Relaxed structures: EuS

Films of EuS with (110) faces were cut to different thicknesses. Each has the bulk's composition, and bare surfaces. The in-plane lattice was held at the bulk's, and all atoms relaxed.

EuS (Fm-3m), spin-polarized, relaxed in PBEsol (VASP):
{"group": "Fm-3m", "cell": {"a": 5.713}, "sites": [["Eu", "4a", 0, 0, 0], ["S", "4b", 0, 0, 0.5]]}

The (110) surface of EuS (Fm-3m), 6.1 Å film, spin-polarized, relaxed in PBEsol (VASP):
6
Lattice="4.0399 0 0 0 5.7133 0 0 0 17.0422" pbc="T T F"
S 2.02 0 6.521
Eu 2.02 2.857 6.573
Eu 0 0 8.521
S 0 2.857 8.521
S 2.02 0 10.521
Eu 2.02 2.857 10.469

The (110) surface of EuS (Fm-3m), 12.1 Å film, spin-polarized, relaxed in PBEsol (VASP):
12
Lattice="4.0399 0 0 0 5.7133 0 0 0 23.1055" pbc="T T F"
S 2.02 0 6.504
Eu 2.02 2.857 6.613
Eu 0 0 8.454
S 0 2.857 8.506
S 2.02 0 10.534
Eu 2.02 2.857 10.574
Eu 0 0 12.531
S 0 2.857 12.572
S 2.02 0 14.6
Eu 2.02 2.857 14.651
Eu 0 0 16.493
S 0 2.857 16.602
